Crystal record: ScPd7Ge2 (I4/mmm)

The starting structure is a calculated one from the Alexandria database (agm005868711).

r2SCAN: meta-GGA DFT (our DFT code), gave the structure
PBEsol: plane-wave DFT (our DFT code), relaxed for itself
SevenNet-l3i5: machine-learned potential, relaxed for itself

Computing times, on virtual CPUs of a shared AMD EPYC server
Method | k-points | One run
r2SCAN (our DFT code) | 8×8×8 | 88 s on 1 CPU
r2SCAN (VASP) | 8×8×8 | not given
PBEsol (our DFT code) | 8×8×8 | 58 s on 1 CPU
r2SCAN+SOC (our DFT code) | 8×8×8 | 98 s on 2 CPUs
HSE06 (our DFT code) | 8×8×8 | 60 s on 16 CPUs
SevenNet-l3i5 | n/a | under 1 s on 1 CPU
One run is the wall time to compute the 10-atom cell from scratch, at fixed geometry with those k-points, plus any analysis of its bands, orbitals and charges, which differs between methods.

The density of states is a broadened average over interpolated bands, and can be 20% or more from the value at the Fermi level itself.

The crystal is tetragonal (I4/mmm). Its primitive cell in JSON:
{"lattice_angstrom": [[0.0, -4.013, 0.0], [-4.013, 0.0, 0.0], [2.0065, -2.0065, -9.9962]], "species": ["Sc", "Ge", "Ge", "Pd", "Pd", "Pd", "Pd", "Pd", "Pd", "Pd"], "fractional": [[0.0, 0.0, 0.0], [0.3271, 0.6729, 0.3457], [0.6729, 0.3271, 0.6543], [0.5, 0.5, 0.0], [0.75, 0.75, 0.5], [0.25, 0.25, 0.5], [0.6, 0.9, 0.7999], [0.4, 0.1, 0.2001], [0.1, 0.4, 0.7999], [0.9, 0.6, 0.2001]]}

At 0 K, PBEsol finds no imaginary vibration at the zone centre.

Formation energy (eV/atom): r2SCAN gives −0.661, PBEsol gives −0.662, SevenNet-l3i5 gives −0.642
Volume per atom (Å³): r2SCAN gives 16.10, PBEsol gives 15.77, SevenNet-l3i5 gives 16.66
Bulk modulus (GPa): PBEsol gives 166, SevenNet-l3i5 gives 131
Density of states at E_F (states/eV per atom): r2SCAN gives 0.31, PBEsol gives 0.33
Shear modulus (GPa): PBEsol gives 56, SevenNet-l3i5 gives 36
Debye temperature from elasticity (K): PBEsol gives 318, SevenNet-l3i5 gives 260
Highest phonon at Γ (cm⁻¹): PBEsol gives 250, SevenNet-l3i5 gives 228

It has no band gap in r2SCAN. It has none in HSE06 either.